Relaxed structures: VCo2NiSi2

Hydrostatic pressure was applied to VCo2NiSi2. The atoms and the lattice relaxed at each pressure.

VCo2NiSi2 (Pmn21), at 2 GPa, relaxed in PBE (GPAW):
{"group": "Pmn2_1", "cell": {"a": 3.629, "b": 5.643, "c": 6.823}, "sites": [["Co", "2a", 0, 0.4121, 0.9572], ["Co", "2a", 0, 0.8951, 0.5578], ["Ni", "2a", 0, 0.7971, 0.1686], ["Si", "2a", 0, 0.0317, 0.8688], ["Si", "2a", 0, 0.4892, 0.6338], ["V", "2a", 0, 0.2711, 0.3138]]}

VCo2NiSi2 (Pmn21), at 4 GPa, relaxed in PBE (GPAW):
{"group": "Pmn2_1", "cell": {"a": 3.62, "b": 5.615, "c": 6.808}, "sites": [["Co", "2a", 0, 0.4124, 0.957], ["Co", "2a", 0, 0.8954, 0.5577], ["Ni", "2a", 0, 0.7969, 0.1694], ["Si", "2a", 0, 0.031, 0.8691], ["Si", "2a", 0, 0.4885, 0.6336], ["V", "2a", 0, 0.2716, 0.3133]]}

VCo2NiSi2 (Pmn21), at 6 GPa, relaxed in PBE (GPAW):
{"group": "Pmn2_1", "cell": {"a": 3.613, "b": 5.588, "c": 6.793}, "sites": [["Co", "2a", 0, 0.4126, 0.9568], ["Co", "2a", 0, 0.8956, 0.5577], ["Ni", "2a", 0, 0.7967, 0.1701], ["Si", "2a", 0, 0.0303, 0.8693], ["Si", "2a", 0, 0.4877, 0.6334], ["V", "2a", 0, 0.2722, 0.3127]]}
